Relaxed structures: MgAl2O4

In MgAl2O4, one O atom in 40 (next to 2 Al and 2 Mg) was replaced by P, S or Se. All runs used one cell of 70 atoms, in which the atoms and the lattice relaxed.

MgAl2O4 (Cmcm), relaxed in BEEF-vdW (VASP):
{"group": "Cmcm", "cell": {"a": 2.809, "b": 9.282, "c": 9.469}, "sites": [["Al", "8f", 0, 0.3653, 0.5734], ["Mg", "4c", 0, 0.1104, 0.75], ["O", "4a", 0, 0, 0], ["O", "4c", 0, 0.4517, 0.75], ["O", "8f", 0, 0.2699, 0.1099]]}

MgAl2O4 (Cmcm), relaxed in r2SCAN+D3(BJ) (our DFT code):
{"group": "Cmcm", "cell": {"a": 2.765, "b": 9.138, "c": 9.337}, "sites": [["Al", "8f", 0, 0.3657, 0.5731], ["Mg", "4c", 0, 0.1116, 0.75], ["O", "4a", 0, 0, 0], ["O", "4c", 0, 0.4519, 0.75], ["O", "8f", 0, 0.2701, 0.1103]]}

P substituting for O (next to 2 Al and 2 Mg) in MgAl2O4 (Cmcm), 1 in 40, spin-polarized, relaxed in HSE06 (our DFT code):
{"group": "Amm2", "cell": {"a": 9.554, "b": 13.872, "c": 9.233}, "sites": [["Al", "4c", 0.2056, 0, 0.7531], ["Al", "4c", 0.324, 0, 0.0352], ["Al", "8f", 0.1784, 0.1986, 0.7656], ["Al", "8f", 0.1819, 0.0998, 0.2712], ["Al", "8f", 0.3258, 0.1995, 0.0336], ["Al", "8f", 0.3283, 0.1024, 0.5304], ["Mg", "2a", 0, 0, 0.5213], ["Mg", "2b", 0.5, 0, 0.2856], ["Mg", "4d", 0, 0.1061, 0.0474], ["Mg", "4d", 0, 0.1991, 0.5085], ["Mg", "4e", 0.5, 0.102, 0.7943], ["Mg", "4e", 0.5, 0.2006, 0.2842], ["O", "2b", 0.5, 0, 0.9504], ["O", "4c", 0.1456, 0, 0.1396], ["O", "4c", 0.255, 0, 0.4002], ["O", "4c", 0.3695, 0, 0.6615], ["O", "4d", 0, 0.0996, 0.3515], ["O", "4d", 0, 0.1974, 0.8526], ["O", "4e", 0.5, 0.101, 0.4427], ["O", "4e", 0.5, 0.2029, 0.9487], ["O", "8f", 0.1423, 0.1998, 0.1328], ["O", "8f", 0.1489, 0.1022, 0.6238], ["O", "8f", 0.2507, 0.2007, 0.3982], ["O", "8f", 0.2656, 0.102, 0.8961], ["O", "8f", 0.3608, 0.1004, 0.1693], ["O", "8f", 0.3617, 0.2009, 0.6672], ["P", "2a", 0, 0, 0.8508]]}

P substituting for O (next to 2 Al and 2 Mg) in MgAl2O4 (Cmcm), 1 in 40, spin-polarized, relaxed in PBEsol (our DFT code):
{"group": "Amm2", "cell": {"a": 9.576, "b": 13.926, "c": 9.269}, "sites": [["Al", "4c", 0.2054, 0, 0.7532], ["Al", "4c", 0.3238, 0, 0.0351], ["Al", "8f", 0.1784, 0.1984, 0.7656], ["Al", "8f", 0.1816, 0.0999, 0.2713], ["Al", "8f", 0.3257, 0.1996, 0.0337], ["Al", "8f", 0.3284, 0.1023, 0.5303], ["Mg", "2a", 0, 0, 0.5219], ["Mg", "2b", 0.5, 0, 0.2852], ["Mg", "4d", 0, 0.1058, 0.0465], ["Mg", "4d", 0, 0.1991, 0.5091], ["Mg", "4e", 0.5, 0.102, 0.7942], ["Mg", "4e", 0.5, 0.2006, 0.2842], ["O", "2b", 0.5, 0, 0.9506], ["O", "4c", 0.1452, 0, 0.1391], ["O", "4c", 0.255, 0, 0.4003], ["O", "4c", 0.37, 0, 0.6617], ["O", "4d", 0, 0.0997, 0.3516], ["O", "4d", 0, 0.1971, 0.8526], ["O", "4e", 0.5, 0.101, 0.4425], ["O", "4e", 0.5, 0.203, 0.9489], ["O", "8f", 0.1421, 0.2, 0.1324], ["O", "8f", 0.1486, 0.1022, 0.6232], ["O", "8f", 0.2506, 0.2009, 0.3982], ["O", "8f", 0.2658, 0.102, 0.8961], ["O", "8f", 0.3609, 0.1005, 0.1698], ["O", "8f", 0.3619, 0.2008, 0.6678], ["P", "2a", 0, 0, 0.8502]]}

P substituting for O (next to 2 Al and 2 Mg) in MgAl2O4 (Cmcm), 1 in 40, spin-polarized, relaxed in r2SCAN (our DFT code):
{"group": "Amm2", "cell": {"a": 9.567, "b": 13.89, "c": 9.245}, "sites": [["Al", "4c", 0.2053, 0, 0.7534], ["Al", "4c", 0.3243, 0, 0.0351], ["Al", "8f", 0.1784, 0.1987, 0.7657], ["Al", "8f", 0.1816, 0.0998, 0.2713], ["Al", "8f", 0.326, 0.1995, 0.0334], ["Al", "8f", 0.3284, 0.1024, 0.5303], ["Mg", "2a", 0, 0, 0.5219], ["Mg", "2b", 0.5, 0, 0.2853], ["Mg", "4d", 0, 0.106, 0.0472], ["Mg", "4d", 0, 0.1991, 0.5093], ["Mg", "4e", 0.5, 0.102, 0.7937], ["Mg", "4e", 0.5, 0.2005, 0.284], ["O", "2b", 0.5, 0, 0.9502], ["O", "4c", 0.1454, 0, 0.1396], ["O", "4c", 0.255, 0, 0.4002], ["O", "4c", 0.3694, 0, 0.6616], ["O", "4d", 0, 0.0996, 0.3518], ["O", "4d", 0, 0.1976, 0.8527], ["O", "4e", 0.5, 0.101, 0.4427], ["O", "4e", 0.5, 0.2028, 0.9485], ["O", "8f", 0.1422, 0.1998, 0.1328], ["O", "8f", 0.1489, 0.1023, 0.6239], ["O", "8f", 0.2508, 0.2007, 0.3982], ["O", "8f", 0.2657, 0.102, 0.8961], ["O", "8f", 0.3609, 0.1004, 0.1692], ["O", "8f", 0.3619, 0.2009, 0.6671], ["P", "2a", 0, 0, 0.8507]]}

P substituting for O (next to 2 Al and 2 Mg) in MgAl2O4 (Cmcm), 1 in 40, spin-polarized, relaxed in BEEF-vdW (VASP):
{"group": "Amm2", "cell": {"a": 9.66, "b": 14.06, "c": 9.359}, "sites": [["Al", "4c", 0.2042, 0, 0.7529], ["Al", "4c", 0.3243, 0, 0.0354], ["Al", "8f", 0.178, 0.1988, 0.7654], ["Al", "8f", 0.1814, 0.0997, 0.2711], ["Al", "8f", 0.3261, 0.1993, 0.0337], ["Al", "8f", 0.3285, 0.1024, 0.5306], ["Mg", "2a", 0, 0, 0.5204], ["Mg", "2b", 0.5, 0, 0.2863], ["Mg", "4d", 0, 0.1062, 0.0458], ["Mg", "4d", 0, 0.1989, 0.5084], ["Mg", "4e", 0.5, 0.1019, 0.7946], ["Mg", "4e", 0.5, 0.2005, 0.2849], ["O", "2b", 0.5, 0, 0.9502], ["O", "4c", 0.1455, 0, 0.1396], ["O", "4c", 0.2549, 0, 0.4002], ["O", "4c", 0.3687, 0, 0.662], ["O", "4d", 0, 0.0996, 0.3519], ["O", "4d", 0, 0.1976, 0.8526], ["O", "4e", 0.5, 0.1009, 0.443], ["O", "4e", 0.5, 0.2028, 0.9484], ["O", "8f", 0.1422, 0.1998, 0.1327], ["O", "8f", 0.1486, 0.1023, 0.624], ["O", "8f", 0.2506, 0.2005, 0.398], ["O", "8f", 0.2653, 0.1023, 0.8964], ["O", "8f", 0.3608, 0.1004, 0.1692], ["O", "8f", 0.3616, 0.2009, 0.667], ["P", "2a", 0, 0, 0.8512]]}

P substituting for O (next to 2 Al and 2 Mg) in MgAl2O4 (Cmcm), 1 in 40, spin-polarized, relaxed in r2SCAN+D3(BJ) (our DFT code):
{"group": "Amm2", "cell": {"a": 9.53, "b": 13.84, "c": 9.211}, "sites": [["Al", "4c", 0.2055, 0, 0.7535], ["Al", "4c", 0.3241, 0, 0.035], ["Al", "8f", 0.1784, 0.1987, 0.7659], ["Al", "8f", 0.1815, 0.0998, 0.2713], ["Al", "8f", 0.3259, 0.1995, 0.0335], ["Al", "8f", 0.3283, 0.1023, 0.5302], ["Mg", "2a", 0, 0, 0.5223], ["Mg", "2b", 0.5, 0, 0.2849], ["Mg", "4d", 0, 0.1059, 0.047], ["Mg", "4d", 0, 0.1991, 0.5099], ["Mg", "4e", 0.5, 0.102, 0.7933], ["Mg", "4e", 0.5, 0.2005, 0.2838], ["O", "2b", 0.5, 0, 0.9501], ["O", "4c", 0.1451, 0, 0.1393], ["O", "4c", 0.255, 0, 0.4002], ["O", "4c", 0.3697, 0, 0.6617], ["O", "4d", 0, 0.0996, 0.3518], ["O", "4d", 0, 0.1975, 0.8529], ["O", "4e", 0.5, 0.101, 0.4426], ["O", "4e", 0.5, 0.2028, 0.9485], ["O", "8f", 0.142, 0.1999, 0.1326], ["O", "8f", 0.1486, 0.1023, 0.6237], ["O", "8f", 0.2508, 0.2008, 0.3982], ["O", "8f", 0.2655, 0.1019, 0.8961], ["O", "8f", 0.3611, 0.1004, 0.1695], ["O", "8f", 0.3621, 0.2008, 0.6675], ["P", "2a", 0, 0, 0.8505]]}

S substituting for O (next to 2 Al and 2 Mg) in MgAl2O4 (Cmcm), 1 in 40, relaxed in HSE06 (our DFT code):
{"group": "Amm2", "cell": {"a": 9.508, "b": 13.911, "c": 9.209}, "sites": [["Al", "4c", 0.2023, 0, 0.7557], ["Al", "4c", 0.324, 0, 0.0357], ["Al", "8f", 0.1771, 0.1995, 0.7662], ["Al", "8f", 0.1804, 0.0994, 0.2691], ["Al", "8f", 0.3253, 0.1997, 0.034], ["Al", "8f", 0.3269, 0.102, 0.5311], ["Mg", "2a", 0, 0, 0.5173], ["Mg", "2b", 0.5, 0, 0.287], ["Mg", "4d", 0, 0.1101, 0.0368], ["Mg", "4d", 0, 0.1966, 0.509], ["Mg", "4e", 0.5, 0.1018, 0.7934], ["Mg", "4e", 0.5, 0.2003, 0.2857], ["O", "2b", 0.5, 0, 0.95], ["O", "4c", 0.1448, 0, 0.1361], ["O", "4c", 0.2536, 0, 0.4002], ["O", "4c", 0.3678, 0, 0.6629], ["O", "4d", 0, 0.0984, 0.351], ["O", "4d", 0, 0.2033, 0.8526], ["O", "4e", 0.5, 0.1008, 0.4442], ["O", "4e", 0.5, 0.2023, 0.9488], ["O", "8f", 0.1423, 0.2, 0.1316], ["O", "8f", 0.1463, 0.101, 0.6266], ["O", "8f", 0.2508, 0.1999, 0.3988], ["O", "8f", 0.2628, 0.1015, 0.8965], ["O", "8f", 0.3607, 0.1004, 0.1695], ["O", "8f", 0.3609, 0.2006, 0.668], ["S", "2a", 0, 0, 0.8566]]}

S substituting for O (next to 2 Al and 2 Mg) in MgAl2O4 (Cmcm), 1 in 40, relaxed in PBEsol (our DFT code):
{"group": "Amm2", "cell": {"a": 9.529, "b": 13.966, "c": 9.244}, "sites": [["Al", "4c", 0.2024, 0, 0.7558], ["Al", "4c", 0.3238, 0, 0.0356], ["Al", "8f", 0.1769, 0.1994, 0.7663], ["Al", "8f", 0.1802, 0.0994, 0.2691], ["Al", "8f", 0.3252, 0.1997, 0.0341], ["Al", "8f", 0.327, 0.102, 0.531], ["Mg", "2a", 0, 0, 0.5176], ["Mg", "2b", 0.5, 0, 0.2868], ["Mg", "4d", 0, 0.1097, 0.0363], ["Mg", "4d", 0, 0.1968, 0.5093], ["Mg", "4e", 0.5, 0.1018, 0.7933], ["Mg", "4e", 0.5, 0.2004, 0.2857], ["O", "2b", 0.5, 0, 0.95], ["O", "4c", 0.1442, 0, 0.1355], ["O", "4c", 0.2536, 0, 0.4002], ["O", "4c", 0.3684, 0, 0.663], ["O", "4d", 0, 0.0984, 0.351], ["O", "4d", 0, 0.2031, 0.8528], ["O", "4e", 0.5, 0.1008, 0.444], ["O", "4e", 0.5, 0.2024, 0.9489], ["O", "8f", 0.142, 0.2001, 0.1312], ["O", "8f", 0.146, 0.1009, 0.6262], ["O", "8f", 0.2508, 0.2001, 0.3988], ["O", "8f", 0.2627, 0.1014, 0.8964], ["O", "8f", 0.3608, 0.1004, 0.17], ["O", "8f", 0.3611, 0.2005, 0.6686], ["S", "2a", 0, 0, 0.8559]]}

S substituting for O (next to 2 Al and 2 Mg) in MgAl2O4 (Cmcm), 1 in 40, relaxed in r2SCAN (our DFT code):
{"group": "Amm2", "cell": {"a": 9.521, "b": 13.928, "c": 9.221}, "sites": [["Al", "4c", 0.2021, 0, 0.7559], ["Al", "4c", 0.3242, 0, 0.0356], ["Al", "8f", 0.177, 0.1996, 0.7663], ["Al", "8f", 0.1802, 0.0994, 0.2692], ["Al", "8f", 0.3254, 0.1997, 0.0338], ["Al", "8f", 0.327, 0.102, 0.531], ["Mg", "2a", 0, 0, 0.5177], ["Mg", "2b", 0.5, 0, 0.2867], ["Mg", "4d", 0, 0.11, 0.0369], ["Mg", "4d", 0, 0.1967, 0.5095], ["Mg", "4e", 0.5, 0.1018, 0.793], ["Mg", "4e", 0.5, 0.2003, 0.2854], ["O", "2b", 0.5, 0, 0.9498], ["O", "4c", 0.1446, 0, 0.1362], ["O", "4c", 0.2536, 0, 0.4002], ["O", "4c", 0.3678, 0, 0.6629], ["O", "4d", 0, 0.0984, 0.3512], ["O", "4d", 0, 0.2034, 0.8528], ["O", "4e", 0.5, 0.1007, 0.4441], ["O", "4e", 0.5, 0.2023, 0.9486], ["O", "8f", 0.1422, 0.2, 0.1316], ["O", "8f", 0.1463, 0.101, 0.6267], ["O", "8f", 0.2509, 0.1999, 0.3988], ["O", "8f", 0.2629, 0.1015, 0.8964], ["O", "8f", 0.3608, 0.1004, 0.1694], ["O", "8f", 0.361, 0.2007, 0.6679], ["S", "2a", 0, 0, 0.8566]]}

S substituting for O (next to 2 Al and 2 Mg) in MgAl2O4 (Cmcm), 1 in 40, relaxed in BEEF-vdW (VASP):
{"group": "Amm2", "cell": {"a": 9.615, "b": 14.098, "c": 9.334}, "sites": [["Al", "4c", 0.2013, 0, 0.7559], ["Al", "4c", 0.3244, 0, 0.036], ["Al", "8f", 0.1766, 0.1996, 0.7659], ["Al", "8f", 0.1799, 0.0993, 0.269], ["Al", "8f", 0.3256, 0.1995, 0.034], ["Al", "8f", 0.3271, 0.1021, 0.5313], ["Mg", "2a", 0, 0, 0.517], ["Mg", "2b", 0.5, 0, 0.2879], ["Mg", "4d", 0, 0.11, 0.0356], ["Mg", "4d", 0, 0.1967, 0.5084], ["Mg", "4e", 0.5, 0.1017, 0.7938], ["Mg", "4e", 0.5, 0.2003, 0.2863], ["O", "2b", 0.5, 0, 0.9498], ["O", "4c", 0.1447, 0, 0.1361], ["O", "4c", 0.2536, 0, 0.4002], ["O", "4c", 0.3673, 0, 0.6633], ["O", "4d", 0, 0.0984, 0.3513], ["O", "4d", 0, 0.2033, 0.8525], ["O", "4e", 0.5, 0.1007, 0.4444], ["O", "4e", 0.5, 0.2023, 0.9486], ["O", "8f", 0.1421, 0.1999, 0.1314], ["O", "8f", 0.1461, 0.101, 0.6268], ["O", "8f", 0.2507, 0.1997, 0.3986], ["O", "8f", 0.2626, 0.1016, 0.8966], ["O", "8f", 0.3607, 0.1004, 0.1694], ["O", "8f", 0.3607, 0.2007, 0.6678], ["S", "2a", 0, 0, 0.8568]]}

S substituting for O (next to 2 Al and 2 Mg) in MgAl2O4 (Cmcm), 1 in 40, relaxed in r2SCAN+D3(BJ) (our DFT code):
{"group": "Amm2", "cell": {"a": 9.485, "b": 13.877, "c": 9.188}, "sites": [["Al", "4c", 0.2022, 0, 0.7559], ["Al", "4c", 0.324, 0, 0.0354], ["Al", "8f", 0.177, 0.1995, 0.7665], ["Al", "8f", 0.1801, 0.0994, 0.2693], ["Al", "8f", 0.3253, 0.1997, 0.0338], ["Al", "8f", 0.327, 0.102, 0.5309], ["Mg", "2a", 0, 0, 0.518], ["Mg", "2b", 0.5, 0, 0.2863], ["Mg", "4d", 0, 0.1098, 0.037], ["Mg", "4d", 0, 0.1968, 0.5101], ["Mg", "4e", 0.5, 0.1018, 0.7925], ["Mg", "4e", 0.5, 0.2003, 0.2851], ["O", "2b", 0.5, 0, 0.9497], ["O", "4c", 0.1442, 0, 0.1359], ["O", "4c", 0.2536, 0, 0.4002], ["O", "4c", 0.3681, 0, 0.663], ["O", "4d", 0, 0.0985, 0.3512], ["O", "4d", 0, 0.2033, 0.853], ["O", "4e", 0.5, 0.1007, 0.444], ["O", "4e", 0.5, 0.2023, 0.9486], ["O", "8f", 0.142, 0.2001, 0.1315], ["O", "8f", 0.146, 0.101, 0.6264], ["O", "8f", 0.2509, 0.2, 0.3988], ["O", "8f", 0.2627, 0.1014, 0.8964], ["O", "8f", 0.361, 0.1004, 0.1697], ["O", "8f", 0.3612, 0.2006, 0.6682], ["S", "2a", 0, 0, 0.8563]]}

Se substituting for O (next to 2 Al and 2 Mg) in MgAl2O4 (Cmcm), 1 in 40, relaxed in HSE06 (our DFT code):
{"group": "Amm2", "cell": {"a": 9.553, "b": 13.933, "c": 9.227}, "sites": [["Al", "4c", 0.2072, 0, 0.7533], ["Al", "4c", 0.3244, 0, 0.0358], ["Al", "8f", 0.1773, 0.1994, 0.7663], ["Al", "8f", 0.1819, 0.0993, 0.2701], ["Al", "8f", 0.326, 0.1997, 0.0338], ["Al", "8f", 0.3281, 0.1025, 0.5304], ["Mg", "2a", 0, 0, 0.5176], ["Mg", "2b", 0.5, 0, 0.2865], ["Mg", "4d", 0, 0.1125, 0.0449], ["Mg", "4d", 0, 0.1958, 0.5079], ["Mg", "4e", 0.5, 0.1023, 0.7946], ["Mg", "4e", 0.5, 0.2004, 0.2849], ["O", "2b", 0.5, 0, 0.9503], ["O", "4c", 0.1465, 0, 0.1381], ["O", "4c", 0.2547, 0, 0.4002], ["O", "4c", 0.3698, 0, 0.6609], ["O", "4d", 0, 0.098, 0.3502], ["O", "4d", 0, 0.2047, 0.8521], ["O", "4e", 0.5, 0.101, 0.4431], ["O", "4e", 0.5, 0.203, 0.9489], ["O", "8f", 0.1435, 0.2001, 0.1322], ["O", "8f", 0.148, 0.1012, 0.6256], ["O", "8f", 0.2513, 0.1999, 0.3985], ["O", "8f", 0.2659, 0.1019, 0.8955], ["O", "8f", 0.3611, 0.1005, 0.1692], ["O", "8f", 0.3612, 0.2007, 0.6674], ["Se", "2a", 0, 0, 0.8593]]}

Se substituting for O (next to 2 Al and 2 Mg) in MgAl2O4 (Cmcm), 1 in 40, relaxed in PBEsol (our DFT code):
{"group": "Amm2", "cell": {"a": 9.574, "b": 13.987, "c": 9.262}, "sites": [["Al", "4c", 0.2073, 0, 0.7533], ["Al", "4c", 0.3242, 0, 0.0357], ["Al", "8f", 0.1771, 0.1992, 0.7665], ["Al", "8f", 0.1817, 0.0993, 0.2702], ["Al", "8f", 0.3259, 0.1997, 0.0339], ["Al", "8f", 0.3282, 0.1025, 0.5303], ["Mg", "2a", 0, 0, 0.5178], ["Mg", "2b", 0.5, 0, 0.2862], ["Mg", "4d", 0, 0.112, 0.0444], ["Mg", "4d", 0, 0.1959, 0.5083], ["Mg", "4e", 0.5, 0.1022, 0.7945], ["Mg", "4e", 0.5, 0.2005, 0.2849], ["O", "2b", 0.5, 0, 0.9503], ["O", "4c", 0.1458, 0, 0.1374], ["O", "4c", 0.2546, 0, 0.4003], ["O", "4c", 0.3704, 0, 0.661], ["O", "4d", 0, 0.098, 0.3502], ["O", "4d", 0, 0.2044, 0.8524], ["O", "4e", 0.5, 0.1009, 0.4429], ["O", "4e", 0.5, 0.203, 0.9491], ["O", "8f", 0.1432, 0.2003, 0.1318], ["O", "8f", 0.1476, 0.1012, 0.6251], ["O", "8f", 0.2512, 0.2, 0.3985], ["O", "8f", 0.2659, 0.1018, 0.8955], ["O", "8f", 0.3612, 0.1005, 0.1697], ["O", "8f", 0.3615, 0.2006, 0.6681], ["Se", "2a", 0, 0, 0.8586]]}

Se substituting for O (next to 2 Al and 2 Mg) in MgAl2O4 (Cmcm), 1 in 40, relaxed in r2SCAN (our DFT code):
{"group": "Amm2", "cell": {"a": 9.566, "b": 13.949, "c": 9.239}, "sites": [["Al", "4c", 0.207, 0, 0.7535], ["Al", "4c", 0.3246, 0, 0.0357], ["Al", "8f", 0.1772, 0.1995, 0.7664], ["Al", "8f", 0.1817, 0.0993, 0.2701], ["Al", "8f", 0.3262, 0.1996, 0.0337], ["Al", "8f", 0.3281, 0.1025, 0.5304], ["Mg", "2a", 0, 0, 0.518], ["Mg", "2b", 0.5, 0, 0.2863], ["Mg", "4d", 0, 0.1122, 0.0448], ["Mg", "4d", 0, 0.1959, 0.5085], ["Mg", "4e", 0.5, 0.1022, 0.7941], ["Mg", "4e", 0.5, 0.2004, 0.2847], ["O", "2b", 0.5, 0, 0.9501], ["O", "4c", 0.1463, 0, 0.1382], ["O", "4c", 0.2546, 0, 0.4003], ["O", "4c", 0.3697, 0, 0.661], ["O", "4d", 0, 0.0981, 0.3504], ["O", "4d", 0, 0.2047, 0.8523], ["O", "4e", 0.5, 0.1009, 0.4431], ["O", "4e", 0.5, 0.2029, 0.9487], ["O", "8f", 0.1433, 0.2001, 0.1322], ["O", "8f", 0.1479, 0.1012, 0.6257], ["O", "8f", 0.2513, 0.1999, 0.3985], ["O", "8f", 0.266, 0.1019, 0.8955], ["O", "8f", 0.3612, 0.1005, 0.1692], ["O", "8f", 0.3614, 0.2008, 0.6674], ["Se", "2a", 0, 0, 0.8593]]}

Se substituting for O (next to 2 Al and 2 Mg) in MgAl2O4 (Cmcm), 1 in 40, relaxed in BEEF-vdW (VASP):
{"group": "Amm2", "cell": {"a": 9.663, "b": 14.123, "c": 9.354}, "sites": [["Al", "4c", 0.2064, 0, 0.7531], ["Al", "4c", 0.3248, 0, 0.0361], ["Al", "8f", 0.1767, 0.1995, 0.766], ["Al", "8f", 0.1816, 0.0992, 0.2701], ["Al", "8f", 0.3264, 0.1995, 0.0339], ["Al", "8f", 0.3283, 0.1026, 0.5306], ["Mg", "2a", 0, 0, 0.5171], ["Mg", "2b", 0.5, 0, 0.2874], ["Mg", "4d", 0, 0.1127, 0.044], ["Mg", "4d", 0, 0.1957, 0.5072], ["Mg", "4e", 0.5, 0.1022, 0.795], ["Mg", "4e", 0.5, 0.2004, 0.2856], ["O", "2b", 0.5, 0, 0.9501], ["O", "4c", 0.1466, 0, 0.1383], ["O", "4c", 0.2547, 0, 0.4002], ["O", "4c", 0.3692, 0, 0.6612], ["O", "4d", 0, 0.098, 0.3504], ["O", "4d", 0, 0.2046, 0.8521], ["O", "4e", 0.5, 0.1009, 0.4433], ["O", "4e", 0.5, 0.203, 0.9486], ["O", "8f", 0.1434, 0.2001, 0.1321], ["O", "8f", 0.1477, 0.1012, 0.6258], ["O", "8f", 0.2511, 0.1996, 0.3983], ["O", "8f", 0.2659, 0.1022, 0.8956], ["O", "8f", 0.3611, 0.2008, 0.6672], ["O", "8f", 0.3611, 0.1005, 0.1692], ["Se", "2a", 0, 0, 0.8601]]}

Se substituting for O (next to 2 Al and 2 Mg) in MgAl2O4 (Cmcm), 1 in 40, relaxed in r2SCAN+D3(BJ) (our DFT code):
{"group": "Amm2", "cell": {"a": 9.529, "b": 13.897, "c": 9.205}, "sites": [["Al", "4c", 0.2071, 0, 0.7536], ["Al", "4c", 0.3245, 0, 0.0355], ["Al", "8f", 0.1772, 0.1994, 0.7666], ["Al", "8f", 0.1816, 0.0993, 0.2703], ["Al", "8f", 0.3261, 0.1997, 0.0337], ["Al", "8f", 0.3281, 0.1024, 0.5302], ["Mg", "2a", 0, 0, 0.5183], ["Mg", "2b", 0.5, 0, 0.2858], ["Mg", "4d", 0, 0.112, 0.0449], ["Mg", "4d", 0, 0.196, 0.5092], ["Mg", "4e", 0.5, 0.1022, 0.7936], ["Mg", "4e", 0.5, 0.2004, 0.2844], ["O", "2b", 0.5, 0, 0.95], ["O", "4c", 0.1459, 0, 0.1378], ["O", "4c", 0.2546, 0, 0.4003], ["O", "4c", 0.37, 0, 0.6611], ["O", "4d", 0, 0.0981, 0.3504], ["O", "4d", 0, 0.2046, 0.8525], ["O", "4e", 0.5, 0.1009, 0.4429], ["O", "4e", 0.5, 0.2029, 0.9487], ["O", "8f", 0.1431, 0.2002, 0.132], ["O", "8f", 0.1476, 0.1012, 0.6254], ["O", "8f", 0.2513, 0.2, 0.3985], ["O", "8f", 0.2659, 0.1018, 0.8955], ["O", "8f", 0.3613, 0.1005, 0.1694], ["O", "8f", 0.3616, 0.2007, 0.6677], ["Se", "2a", 0, 0, 0.8589]]}
